LiGd4CuO7 (C2/m)

The starting structure is that of Nd4Cu2O7 (C2/m), with Nd replaced by Gd, and the Cu on one of its sites replaced by Li.

VASP relaxed the atoms and the lattice in PBE+U, with PBE PAW potentials (Li_sv, O, Cu, Gd), a 520 eV cutoff, Gaussian smearing of 0.05 eV, U = 6 eV on Gd f and 6×6×3 k-points along the computed cell's own vectors. The spins are collinear and spin–orbit coupling is left out, so no moment has an orbital part. An atom's moment is the part within a sphere round it, so the atoms' moments needn't add up to the cell's. In a test, a search of spin orders like the one below ended with antiparallel spins for three in four known antiferromagnets, and with parallel ones for seven in eight ferromagnets.

Computing times, on virtual CPUs of a shared Intel Xeon server
Method | k-points | Work | Runs | Total CPU time
PBE+U (VASP) | 6×6×3 | 1 cell of 13 atoms, relaxed | 6 | 33 h
A total includes any relaxation, mostly from another method's geometry, and further runs for band edges, spin states, other properties or references, whose cells and meshes can differ.

The PBE+U formation energy is against the pure elements, each relaxed by the same method. It includes the fitted corrections of Wang et al. (2021) that the Materials Project uses: −0.687 eV for each O. In a test on known compounds, such values lay typically 0.05 eV per atom from measured enthalpies, and over 0.18 in one case of ten. It doesn't show whether the crystal is stable against other compounds.

Property | Method and value
Net spin moment of the 13-atom cell | PBE+U gives 0.00 μB
Formation energy | PBE+U gives −3.250 eV/atom
Volume | PBE+U gives 13.88 Å³ per atom

In PBE+U the state given has antiparallel spins that cancel, and a gap at the computed k-points. Its spins started with sizes of 7 μB on Gd. The crystal was first relaxed from a start with parallel spins, and two other patterns of signs were then tried at that geometry. The lower lay 2 meV per atom of Gd below the first state, so it was relaxed in its turn and is the one given. The first had parallel spins, with a net moment of 28.00 μB for this cell. So small a difference leaves the true order open. The relaxation kept the symmetry of the atoms and their starting spins. Any distortions of under 0.02 Å were then averaged out.

The crystal is monoclinic (C2/m). Its 13-atom cell in JSON:
{"lattice_angstrom": [[6.1676, -1.8914, 0.0447], [6.1676, 1.8914, 0.0447], [-2.6754, 0.0, 7.7174]], "species": ["Li", "O", "O", "O", "O", "O", "O", "O", "Cu", "Gd", "Gd", "Gd", "Gd"], "fractional": [[0.0, 0.0, 0.0], [0.0121, 0.0121, 0.2805], [0.2762, 0.2762, 0.3841], [0.5, 0.5, 0.0], [0.7528, 0.7528, 0.1201], [0.7238, 0.7238, 0.6159], [0.2472, 0.2472, 0.8799], [0.9879, 0.9879, 0.7195], [0.0, 0.0, 0.5], [0.3393, 0.3393, 0.6818], [0.6607, 0.6607, 0.3182], [0.6396, 0.6396, 0.8379], [0.3604, 0.3604, 0.1621]]}

Spin moments in μB, in the same order of atoms:
PBE+U: 0.00 0.00 0.00 0.00 0.00 0.00 0.00 0.00 0.00 6.84 −6.84 −6.84 6.84